Relaxed structures: Co2N

In Co2N, every N atom was replaced by C, P or As. Each began in the structure of Co2N, and the atoms and the lattice relaxed within its symmetry.

Co2N (Pbcn), relaxed in LDA (VASP):
{"group": "Pbcn", "cell": {"a": 4.191, "b": 5.22, "c": 4.698}, "sites": [["Co", "8d", 0.2432, 0.3827, 0.0819], ["N", "4c", 0, 0.3573, 0.75]]}

Co2N (Pbcn), relaxed in r2SCAN-L (VASP):
{"group": "Pbcn", "cell": {"a": 4.237, "b": 5.351, "c": 4.775}, "sites": [["Co", "8d", 0.2451, 0.3811, 0.0829], ["N", "4c", 0, 0.36, 0.75]]}

Co2N (Pbcn), relaxed in r2SCAN+rVV10 (our DFT code):
{"group": "Pbcn", "cell": {"a": 4.2, "b": 5.309, "c": 4.729}, "sites": [["Co", "8d", 0.245, 0.381, 0.083], ["N", "4c", 0, 0.36, 0.75]]}

Co2N (Pbcn), relaxed in HSEsol (our DFT code):
{"group": "Pbcn", "cell": {"a": 4.105, "b": 5.309, "c": 4.65}, "sites": [["Co", "8d", 0.2442, 0.3812, 0.0822], ["N", "4c", 0, 0.3591, 0.75]]}

Co2C (Pbcn), relaxed in r2SCAN (our DFT code):
{"group": "Pbcn", "cell": {"a": 4.301, "b": 5.208, "c": 4.744}, "sites": [["C", "4c", 0, 0.3493, 0.75], ["Co", "8d", 0.2481, 0.3953, 0.0748]]}

Co2C (Pbcn), relaxed in PBEsol (our DFT code):
{"group": "Pbcn", "cell": {"a": 4.307, "b": 5.183, "c": 4.713}, "sites": [["C", "4c", 0, 0.3489, 0.75], ["Co", "8d", 0.2479, 0.3953, 0.0744]]}

Co2C (Pbcn), relaxed in LDA (VASP):
{"group": "Pbcn", "cell": {"a": 4.28, "b": 5.139, "c": 4.686}, "sites": [["C", "4c", 0, 0.3476, 0.75], ["Co", "8d", 0.2489, 0.397, 0.0733]]}

Co2C (Pbcn), relaxed in r2SCAN+rVV10 (our DFT code):
{"group": "Pbcn", "cell": {"a": 4.294, "b": 5.196, "c": 4.732}, "sites": [["C", "4c", 0, 0.3492, 0.75], ["Co", "8d", 0.2485, 0.3955, 0.0747]]}

Co2C (Pbcn), relaxed in HSEsol (our DFT code):
{"group": "Pbcn", "cell": {"a": 4.241, "b": 5.101, "c": 4.685}, "sites": [["C", "4c", 0, 0.3481, 0.75], ["Co", "8d", 0.2477, 0.3968, 0.0763]]}

Co2C (Pbcn), relaxed in HSE06 (our DFT code):
{"group": "Pbcn", "cell": {"a": 4.269, "b": 5.133, "c": 4.735}, "sites": [["C", "4c", 0, 0.3488, 0.75], ["Co", "8d", 0.2466, 0.3958, 0.0776]]}

Co2P (started in I4/mmm), relaxed in PBEsol (our DFT code):
{"group": "Fm-3m", "cell": {"a": 5.096}, "sites": [["Co", "8c", 0.25, 0.25, 0.25], ["P", "4b", 0, 0, 0.5]]}

Co2P (I4/mmm), relaxed in LDA (VASP):
{"group": "I4/mmm", "cell": {"a": 3.579, "c": 5.069}, "sites": [["Co", "4d", 0, 0.5, 0.25], ["P", "2a", 0, 0, 0]]}

Co2P (I4/mmm), relaxed in r2SCAN+rVV10 (our DFT code):
{"group": "I4/mmm", "cell": {"a": 3.602, "c": 5.097}, "sites": [["Co", "4d", 0, 0.5, 0.25], ["P", "2a", 0, 0, 0]]}

Co2P (I4/mmm), relaxed in HSEsol (our DFT code):
{"group": "I4/mmm", "cell": {"a": 3.557, "c": 5.028}, "sites": [["Co", "4d", 0, 0.5, 0.25], ["P", "2b", 0, 0, 0.5]]}

Co2P (I4/mmm), relaxed in HSE06 (our DFT code):
{"group": "I4/mmm", "cell": {"a": 3.585, "c": 5.067}, "sites": [["Co", "4d", 0, 0.5, 0.25], ["P", "2b", 0, 0, 0.5]]}

Co2As (started in I4/mmm), relaxed in PBEsol (our DFT code):
{"group": "Fm-3m", "cell": {"a": 5.31}, "sites": [["As", "4b", 0, 0, 0.5], ["Co", "8c", 0.25, 0.25, 0.25]]}

Co2As (I4/mmm), relaxed in LDA (VASP):
{"group": "I4/mmm", "cell": {"a": 3.727, "c": 5.28}, "sites": [["As", "2a", 0, 0, 0], ["Co", "4d", 0, 0.5, 0.25]]}

Co2As (I4/mmm), relaxed in r2SCAN-L (VASP):
{"group": "I4/mmm", "cell": {"a": 3.79, "c": 5.367}, "sites": [["As", "2a", 0, 0, 0], ["Co", "4d", 0, 0.5, 0.25]]}

Co2As (I4/mmm), relaxed in r2SCAN+rVV10 (our DFT code):
{"group": "I4/mmm", "cell": {"a": 3.756, "c": 5.315}, "sites": [["As", "2a", 0, 0, 0], ["Co", "4d", 0, 0.5, 0.25]]}

Co2As (I4/mmm), relaxed in HSEsol (our DFT code):
{"group": "I4/mmm", "cell": {"a": 3.706, "c": 5.236}, "sites": [["As", "2b", 0, 0, 0.5], ["Co", "4d", 0, 0.5, 0.25]]}

Co2As (I4/mmm), relaxed in HSE06 (our DFT code):
{"group": "I4/mmm", "cell": {"a": 3.739, "c": 5.282}, "sites": [["As", "2b", 0, 0, 0.5], ["Co", "4d", 0, 0.5, 0.25]]}

Co2C (Pbcn), held on the lattice of Co2N, relaxed in r2SCAN (our DFT code):
{"group": "Pbcn", "cell": {"a": 4.209, "b": 5.32, "c": 4.743}, "sites": [["C", "4c", 0, 0.3517, 0.75], ["Co", "8d", 0.2489, 0.3938, 0.0763]]}

Co2C (Pbcn), held on the lattice of Co2N, relaxed in PBEsol (our DFT code):
{"group": "Pbcn", "cell": {"a": 4.227, "b": 5.261, "c": 4.725}, "sites": [["C", "4c", 0, 0.3512, 0.75], ["Co", "8d", 0.2484, 0.3939, 0.0757]]}

Co2C (Pbcn), held on the lattice of Co2N, relaxed in LDA (VASP):
{"group": "Pbcn", "cell": {"a": 4.191, "b": 5.219, "c": 4.698}, "sites": [["C", "4c", 0, 0.3502, 0.75], ["Co", "8d", 0.2496, 0.3955, 0.0748]]}

Co2C (Pbcn), held on the lattice of Co2N, relaxed in r2SCAN+rVV10 (our DFT code):
{"group": "Pbcn", "cell": {"a": 4.2, "b": 5.309, "c": 4.729}, "sites": [["C", "4c", 0, 0.3516, 0.75], ["Co", "8d", 0.2494, 0.3939, 0.0763]]}

Co2C (Pbcn), held on the lattice of Co2N, relaxed in HSEsol (our DFT code):
{"group": "Pbcn", "cell": {"a": 4.106, "b": 5.308, "c": 4.651}, "sites": [["C", "4c", 0, 0.3506, 0.75], ["Co", "8d", 0.2494, 0.1047, 0.5765]]}

Co2C (Pbcn), held on the lattice of Co2N, relaxed in HSE06 (our DFT code):
{"group": "Pbcn", "cell": {"a": 4.133, "b": 5.367, "c": 4.689}, "sites": [["C", "4c", 0, 0.3509, 0.75], ["Co", "8d", 0.25, 0.1054, 0.5769]]}
